Relaxed structures: As3Se2S

Hydrostatic pressure was applied to As3Se2S. The atoms and the lattice relaxed at each pressure.

As3Se2S (P-3m1), at 5 GPa, relaxed in PBEsol (GPAW):
{"group": "P-3m1", "cell": {"a": 3.971, "c": 8.192}, "sites": [["As", "1a", 0, 0, 0], ["As", "2d", "1/3", "2/3", 0.3488], ["S", "1b", 0, 0, 0.5], ["Se", "2d", "1/3", "2/3", 0.8261]]}

As3Se2S (P-3m1), at 10 GPa, relaxed in PBEsol (GPAW):
{"group": "P-3m1", "cell": {"a": 3.949, "c": 7.893}, "sites": [["As", "1a", 0, 0, 0], ["As", "2d", "1/3", "2/3", 0.3493], ["S", "1b", 0, 0, 0.5], ["Se", "2d", "1/3", "2/3", 0.826]]}

As3Se2S (P-3m1), at 15 GPa, relaxed in PBEsol (GPAW):
{"group": "P-3m1", "cell": {"a": 3.948, "c": 7.541}, "sites": [["As", "1a", 0, 0, 0], ["As", "2d", "1/3", "2/3", 0.3488], ["S", "1b", 0, 0, 0.5], ["Se", "2d", "1/3", "2/3", 0.8264]]}

As3Se2S (P-3m1), at 20 GPa, relaxed in PBEsol (GPAW):
{"group": "P-3m1", "cell": {"a": 3.939, "c": 7.273}, "sites": [["As", "1a", 0, 0, 0], ["As", "2d", "1/3", "2/3", 0.3487], ["S", "1b", 0, 0, 0.5], ["Se", "2d", "1/3", "2/3", 0.8267]]}
